Relaxed structures: Sn6S5Se

Biaxial strain was applied to Sn6S5Se in the (001) plane. Positive strain is tensile. Indices refer to the conventional cell of the ordered crystal (Amm2). The atoms and the rest of the lattice relaxed, so that the only stress is the imposed one.

Sn6S5Se (Amm2), -1% biaxial strain in the (001) plane, relaxed in rev-vdW-DF2 (VASP):
{"group": "Amm2", "cell": {"a": 12.281, "b": 4.073, "c": 11.626}, "sites": [["S", "2b", 0.5, 0, 0.3527], ["S", "4c", 0.1682, 0, 0.3492], ["S", "4c", 0.3368, 0, 0.6525], ["Se", "2a", 0, 0, 0.638], ["Sn", "2a", 0, 0, 0.8748], ["Sn", "2b", 0.5, 0, 0.1275], ["Sn", "4c", 0.1747, 0, 0.1246], ["Sn", "4c", 0.3338, 0, 0.8773]]}

Sn6S5Se (Amm2), -2% biaxial strain in the (001) plane, relaxed in rev-vdW-DF2 (VASP):
{"group": "Amm2", "cell": {"a": 12.157, "b": 4.032, "c": 11.693}, "sites": [["S", "2b", 0.5, 0, 0.3511], ["S", "4c", 0.1682, 0, 0.3473], ["S", "4c", 0.3369, 0, 0.6543], ["Se", "2a", 0, 0, 0.6399], ["Sn", "2a", 0, 0, 0.8761], ["Sn", "2b", 0.5, 0, 0.1263], ["Sn", "4c", 0.1749, 0, 0.1232], ["Sn", "4c", 0.3337, 0, 0.8785]]}

Sn6S5Se (Amm2), -3% biaxial strain in the (001) plane, relaxed in rev-vdW-DF2 (VASP):
{"group": "Amm2", "cell": {"a": 12.033, "b": 3.991, "c": 11.775}, "sites": [["S", "2b", 0.5, 0, 0.3488], ["S", "4c", 0.1682, 0, 0.345], ["S", "4c", 0.3369, 0, 0.6566], ["Se", "2a", 0, 0, 0.6428], ["Sn", "2a", 0, 0, 0.8779], ["Sn", "2b", 0.5, 0, 0.1247], ["Sn", "4c", 0.1751, 0, 0.1216], ["Sn", "4c", 0.3336, 0, 0.8797]]}

Sn6S5Se (Amm2), -3% biaxial strain in the (001) plane, other dimensions held, relaxed in rev-vdW-DF2 (VASP):
{"group": "Amm2", "cell": {"a": 12.033, "b": 3.991, "c": 11.575}, "sites": [["S", "2b", 0.5, 0, 0.3512], ["S", "4c", 0.1683, 0, 0.3478], ["S", "4c", 0.3369, 0, 0.6537], ["Se", "2a", 0, 0, 0.6403], ["Sn", "2a", 0, 0, 0.8788], ["Sn", "2b", 0.5, 0, 0.1238], ["Sn", "4c", 0.175, 0, 0.1212], ["Sn", "4c", 0.3338, 0, 0.8803]]}
